Relaxed structures: ZnAlNO

In ZnAlNO, every Zn atom was replaced by Ca or Cd. Each began in the structure of ZnAlNO, and the atoms and the lattice relaxed within its symmetry.

ZnAlNO (Pmc21), relaxed in r2SCAN+D3(BJ)-ATM:
{"group": "Pmc2_1", "cell": {"a": 3.139, "b": 5.501, "c": 5.073}, "sites": [["Al", "2b", 0.5, 0.3352, 0.5136], ["N", "2a", 0, 0.1899, 0.6161], ["O", "2b", 0.5, 0.3606, 0.155], ["Zn", "2a", 0, 0.1506, 0.0011]]}

CaAlNO (Pmc21), unstable to distortion according to a learned potential, relaxed in PBEsol:
{"group": "Pmc2_1", "cell": {"a": 3.303, "b": 6.259, "c": 5.121}, "sites": [["Al", "2b", 0.5, 0.3399, 0.5133], ["Ca", "2a", 0, 0.1757, 0.0409], ["N", "2a", 0, 0.2002, 0.5706], ["O", "2b", 0.5, 0.3967, 0.161]]}

CaAlNO (Pmc21), unstable to distortion according to a learned potential, relaxed in r2SCAN+D3(BJ)-ATM:
{"group": "Pmc2_1", "cell": {"a": 3.29, "b": 6.26, "c": 5.127}, "sites": [["Al", "2b", 0.5, 0.3404, 0.5125], ["Ca", "2a", 0, 0.1759, 0.0407], ["N", "2a", 0, 0.2012, 0.5693], ["O", "2b", 0.5, 0.3994, 0.1633]]}

CdAlNO (Pmc21), relaxed in r2SCAN:
{"group": "Pmc2_1", "cell": {"a": 3.216, "b": 6.008, "c": 5.277}, "sites": [["Al", "2b", 0.5, 0.3428, 0.5125], ["Cd", "2a", 0, 0.1556, 0.0096], ["N", "2a", 0, 0.2038, 0.5914], ["O", "2b", 0.5, 0.3905, 0.1723]]}

CdAlNO (Pmc21), relaxed in PBEsol:
{"group": "Pmc2_1", "cell": {"a": 3.218, "b": 5.964, "c": 5.296}, "sites": [["Al", "2b", 0.5, 0.3421, 0.5127], ["Cd", "2a", 0, 0.1551, 0.0067], ["N", "2a", 0, 0.2027, 0.5943], ["O", "2b", 0.5, 0.3877, 0.172]]}

CdAlNO (Pmc21), relaxed in r2SCAN+D3(BJ)-ATM:
{"group": "Pmc2_1", "cell": {"a": 3.208, "b": 5.996, "c": 5.263}, "sites": [["Al", "2b", 0.5, 0.3426, 0.5125], ["Cd", "2a", 0, 0.1557, 0.0099], ["N", "2a", 0, 0.2034, 0.5914], ["O", "2b", 0.5, 0.3905, 0.172]]}

CdAlNO (Pmc21), held on the lattice of ZnAlNO, relaxed in r2SCAN:
{"group": "Pmc2_1", "cell": {"a": 3.145, "b": 5.515, "c": 5.085}, "sites": [["Al", "2b", 0.5, 0.3316, 0.5135], ["Cd", "2a", 0, 0.1718, 0.0063], ["N", "2a", 0, 0.1986, 0.5896], ["O", "2b", 0.5, 0.3903, 0.1763]]}

CdAlNO (Pmc21), held on the lattice of ZnAlNO, relaxed in r2SCAN+D3(BJ)-ATM:
{"group": "Pmc2_1", "cell": {"a": 3.139, "b": 5.501, "c": 5.073}, "sites": [["Al", "2b", 0.5, 0.3308, 0.5136], ["Cd", "2a", 0, 0.1729, 0.0062], ["N", "2a", 0, 0.1976, 0.5893], ["O", "2b", 0.5, 0.3911, 0.1767]]}
